Relaxed structures: Si3C

The amount of N in Si3C was varied, by putting it in place of one C atom (site 1 of 3) in cells of 48 and 24 atoms. In each cell the atoms and the lattice relaxed.

Si3C (P3m1), relaxed in PBEsol (VASP):
{"group": "P3m1", "cell": {"a": 3.385, "c": 17.902}, "sites": [["C", "1a", 0, 0, 0.2104], ["C", "1a", 0, 0, 0.3023], ["C", "1a", 0, 0, 0.6343], ["Si", "1a", 0, 0, 0.5274], ["Si", "1a", 0, 0, 0.8561], ["Si", "1a", 0, 0, 0.9852], ["Si", "1c", "2/3", "1/3", 0.046], ["Si", "1c", "2/3", "1/3", 0.1773], ["Si", "1c", "2/3", "1/3", 0.3352], ["Si", "1c", "2/3", "1/3", 0.4663], ["Si", "1c", "2/3", "1/3", 0.6642], ["Si", "1c", "2/3", "1/3", 0.7953]]}

N substituting for C (site 1 of 3) in Si3C (P3m1), 8.33% N, relaxed in PBEsol (VASP):
48
Lattice="6.7718 -0.0022 -0.0005 -3.384 -5.8724 0.0013 0.0013 0.0032 -17.8706" pbc="T T T"
Si 0.007 -3.905 -17.624
Si 3.381 -3.922 -17.63
Si 1.706 -0.97 -17.57
Si 5.085 -0.984 -17.621
Si 0.013 -3.901 -15.314
Si 3.369 -3.924 -15.32
Si 5.089 -0.992 -15.31
Si 1.715 -0.955 -15.246
Si 1.686 -4.91 -14.223
Si -1.691 -4.84 -14.214
Si 0.004 -1.959 -14.208
Si 3.415 -1.984 -14.212
Si 1.698 -4.896 -11.871
Si -1.69 -4.811 -11.891
Si -0.037 -1.984 -11.882
Si 3.441 -1.995 -11.886
N 1.686 -1.004 -11.36
C 0.001 -3.906 -11.33
C 3.394 -3.91 -11.33
C 5.085 -0.989 -11.332
Si 1.696 -0.984 -9.534
Si -0.009 -3.905 -9.422
Si 3.402 -3.911 -9.423
Si 5.083 -1 -9.424
Si -1.688 -4.94 -8.364
Si 1.695 -4.9 -8.354
Si 0.041 -1.937 -8.356
Si 3.351 -1.941 -8.36
Si -1.689 -4.903 -6.011
Si 1.696 -4.898 -6.011
Si 0.008 -1.957 -6.007
Si 3.383 -1.958 -6.01
C 0.005 -3.918 -5.419
C 3.389 -3.919 -5.419
C 1.696 -0.981 -5.409
C 5.081 -0.981 -5.42
C 0.004 -3.918 -3.772
C 3.391 -3.918 -3.772
C 1.697 -0.98 -3.768
C 5.082 -0.982 -3.773
Si -1.688 -4.898 -3.168
Si 1.696 -4.898 -3.176
Si 0.006 -1.958 -3.17
Si 3.388 -1.959 -3.17
Si -1.688 -4.907 -0.818
Si 1.687 -4.907 -0.835
Si 3.377 -1.958 -0.819
Si 0.025 -1.944 -0.82

N substituting for C (site 1 of 3) in Si3C (P3m1), 16.7% N, relaxed in PBEsol (VASP):
24
Lattice="3.4153 0 0 -1.7076 -2.9577 0 0 0 -35.4469" pbc="T T T"
Si 1.708 -0.986 -35.232
Si 1.708 -0.986 -32.914
Si 0 -1.972 -31.859
Si 0 -1.972 -29.51
C 1.708 -0.986 -28.975
Si 1.708 -0.986 -27.059
Si 0 -1.972 -25.986
Si 0 -1.972 -23.635
C 1.708 -0.986 -23.049
C 1.708 -0.986 -21.406
Si 0 -1.972 -20.812
Si 0 -1.972 -18.459
Si 1.708 -0.986 -17.389
Si 1.708 -0.986 -15.07
Si 0 -1.972 -13.998
Si 0 -1.972 -11.654
N 1.708 -0.986 -11.245
Si 1.708 -0.986 -9.433
Si 0 -1.972 -8.389
Si 0 -1.972 -6.027
C 1.708 -0.986 -5.432
C 1.708 -0.986 -3.789
Si 0 -1.972 -3.197
Si 0 -1.972 -0.844
